Relaxed structures: Cd5HgTe6

In Cd5HgTe6, every Te atom was replaced by S or Se. Each began in the structure of Cd5HgTe6, and the atoms and the lattice relaxed within its symmetry.

Cd5HgTe6 (P3m1), relaxed in r2SCAN (our DFT code):
{"group": "P3m1", "cell": {"a": 4.634, "c": 22.796}, "sites": [["Cd", "1b", "1/3", "2/3", 0.6669], ["Cd", "1b", "1/3", "2/3", 0], ["Cd", "1c", "2/3", "1/3", 0.1664], ["Cd", "1c", "2/3", "1/3", 0.5001], ["Cd", "1c", "2/3", "1/3", 0.8334], ["Hg", "1b", "1/3", "2/3", 0.3336], ["Te", "1b", "1/3", "2/3", 0.1248], ["Te", "1b", "1/3", "2/3", 0.4586], ["Te", "1b", "1/3", "2/3", 0.7916], ["Te", "1c", "2/3", "1/3", 0.2913], ["Te", "1c", "2/3", "1/3", 0.625], ["Te", "1c", "2/3", "1/3", 0.9582]]}

Cd5HgTe6 (P3m1), relaxed in LDA (CP2K):
{"group": "P3m1", "cell": {"a": 4.556, "c": 22.449}, "sites": [["Cd", "1b", "1/3", "2/3", 0], ["Cd", "1b", "1/3", "2/3", 0.667], ["Cd", "1c", "2/3", "1/3", 0.1664], ["Cd", "1c", "2/3", "1/3", 0.5003], ["Cd", "1c", "2/3", "1/3", 0.8335], ["Hg", "1b", "1/3", "2/3", 0.3336], ["Te", "1b", "1/3", "2/3", 0.1247], ["Te", "1b", "1/3", "2/3", 0.4585], ["Te", "1b", "1/3", "2/3", 0.7916], ["Te", "1c", "2/3", "1/3", 0.2911], ["Te", "1c", "2/3", "1/3", 0.6251], ["Te", "1c", "2/3", "1/3", 0.9581]]}

Cd5HgS6 (P3m1), relaxed in r2SCAN (our DFT code):
{"group": "P3m1", "cell": {"a": 4.17, "c": 20.33}, "sites": [["Cd", "1b", "1/3", "2/3", 0.6667], ["Cd", "1b", "1/3", "2/3", 0.9991], ["Cd", "1c", "2/3", "1/3", 0.1652], ["Cd", "1c", "2/3", "1/3", 0.5004], ["Cd", "1c", "2/3", "1/3", 0.8329], ["Hg", "1b", "1/3", "2/3", 0.3337], ["S", "1b", "1/3", "2/3", 0.1246], ["S", "1b", "1/3", "2/3", 0.4601], ["S", "1b", "1/3", "2/3", 0.7922], ["S", "1c", "2/3", "1/3", 0.2908], ["S", "1c", "2/3", "1/3", 0.626], ["S", "1c", "2/3", "1/3", 0.9584]]}

Cd5HgSe6 (P3m1), relaxed in r2SCAN (our DFT code):
{"group": "P3m1", "cell": {"a": 4.346, "c": 21.264}, "sites": [["Cd", "1b", "1/3", "2/3", 0.6668], ["Cd", "1b", "1/3", "2/3", 0.9993], ["Cd", "1c", "2/3", "1/3", 0.1654], ["Cd", "1c", "2/3", "1/3", 0.5005], ["Cd", "1c", "2/3", "1/3", 0.8331], ["Hg", "1b", "1/3", "2/3", 0.3338], ["Se", "1b", "1/3", "2/3", 0.1245], ["Se", "1b", "1/3", "2/3", 0.4597], ["Se", "1b", "1/3", "2/3", 0.792], ["Se", "1c", "2/3", "1/3", 0.2908], ["Se", "1c", "2/3", "1/3", 0.6258], ["Se", "1c", "2/3", "1/3", 0.9583]]}

Cd5HgSe6 (P3m1), relaxed in LDA (CP2K):
{"group": "P3m1", "cell": {"a": 4.273, "c": 20.985}, "sites": [["Cd", "1b", "1/3", "2/3", 0.667], ["Cd", "1b", "1/3", "2/3", 0.9997], ["Cd", "1c", "2/3", "1/3", 0.1659], ["Cd", "1c", "2/3", "1/3", 0.5005], ["Cd", "1c", "2/3", "1/3", 0.8333], ["Hg", "1b", "1/3", "2/3", 0.3336], ["Se", "1b", "1/3", "2/3", 0.1245], ["Se", "1b", "1/3", "2/3", 0.4592], ["Se", "1b", "1/3", "2/3", 0.7919], ["Se", "1c", "2/3", "1/3", 0.2908], ["Se", "1c", "2/3", "1/3", 0.6255], ["Se", "1c", "2/3", "1/3", 0.9582]]}
